Relaxed structures: Cu3Sn

One point defect at a time was put into Cu3Sn: Cu vacancy; Sn vacancy. The perfect cell has 24 atoms. Its lattice was held, and the atoms relaxed.

A neutral Cu vacancy in Cu3Sn (P63/mmc), 24-atom cell, relaxed in r2SCAN:
23
Lattice="2.761 -4.7822 -4.2555 -5.522 0 -4.2555 2.761 4.7822 -4.2555" pbc="T T T"
Cu -1.338 -0.761 -9.554
Cu 1.273 -0.807 -9.592
Cu 0.025 1.411 -9.563
Cu -0.002 -1.483 -7.457
Sn -0.038 3.212 -7.536
Cu -1.468 -4.038 -7.441
Sn -2.801 -1.573 -7.358
Sn 2.758 -1.593 -7.447
Cu 1.284 0.744 -7.438
Cu -1.305 0.754 -7.447
Cu 4.252 0.751 -7.437
Cu -2.769 3.317 -7.439
Cu 2.776 -3.32 -5.31
Sn 0.024 -3.202 -5.319
Cu -1.21 -0.727 -5.331
Cu 1.335 -0.699 -5.302
Sn -2.826 1.522 -5.315
Cu -0.01 1.54 -5.341
Sn 2.791 1.686 -5.323
Cu 1.502 4.038 -5.329
Cu 0.002 -1.492 -3.198
Cu -1.286 0.724 -3.202
Cu 1.265 0.74 -3.2

A neutral Sn vacancy in Cu3Sn (P63/mmc), 24-atom cell, relaxed in r2SCAN:
{"group": "R32", "cell": {"a": 9.564, "c": 12.766}, "sites": [["Cu", "9d", 0, 0.824, 0], ["Cu", "9e", 0, 0.5282, 0.5], ["Cu", "18f", 0.0013, 0.8244, 0.3345], ["Cu", "18f", 0.0139, 0.5115, 0.1686], ["Sn", "6c", 0, 0, 0.1686], ["Sn", "9d", 0, 0.3367, 0]]}

A neutral Sn vacancy in Cu3Sn (P63/mmc), 24-atom cell, relaxed in PBEsol:
{"group": "R32", "cell": {"a": 9.513, "c": 12.708}, "sites": [["Cu", "9d", 0, 0.8194, 0], ["Cu", "9e", 0, 0.5273, 0.5], ["Cu", "18f", 0.0025, 0.8289, 0.3349], ["Cu", "18f", 0.0145, 0.5117, 0.1683], ["Sn", "6c", 0, 0, 0.1664], ["Sn", "9d", 0, 0.3353, 0]]}
